Relaxed structures: NiTi

The crystal structure of NiTi was changed from CsCl type to CuPt type or Cmmm. The composition was held, and the atoms and the lattice relaxed within each structure's symmetry.

NiTi (R-3m), unstable to distortion according to a learned potential, relaxed in PBE (VASP):
{"group": "R-3m", "cell": {"a": 2.815, "c": 12.132}, "sites": [["Ni", "3b", 0, 0, 0.5], ["Ti", "3a", 0, 0, 0]]}

NiTi (R-3m), unstable to distortion according to a learned potential, relaxed in LDA (our DFT code):
{"group": "R-3m", "cell": {"a": 2.714, "c": 12.01}, "sites": [["Ni", "3b", 0, 0, 0.5], ["Ti", "3a", 0, 0, 0]]}

NiTi (P4/mmm), unstable to distortion according to a learned potential, relaxed in PBE (VASP):
{"group": "P4/mmm", "cell": {"a": 2.795, "c": 3.451}, "sites": [["Ni", "1a", 0, 0, 0], ["Ti", "1d", 0.5, 0.5, 0.5]]}

NiTi (P4/mmm), unstable to distortion according to a learned potential, relaxed in LDA (our DFT code):
{"group": "P4/mmm", "cell": {"a": 2.676, "c": 3.478}, "sites": [["Ni", "1a", 0, 0, 0], ["Ti", "1d", 0.5, 0.5, 0.5]]}

NiTi (P4/mmm), unstable to distortion according to a learned potential, relaxed in r2SCAN (our DFT code):
{"group": "P4/mmm", "cell": {"a": 2.77, "c": 3.438}, "sites": [["Ni", "1a", 0, 0, 0], ["Ti", "1d", 0.5, 0.5, 0.5]]}
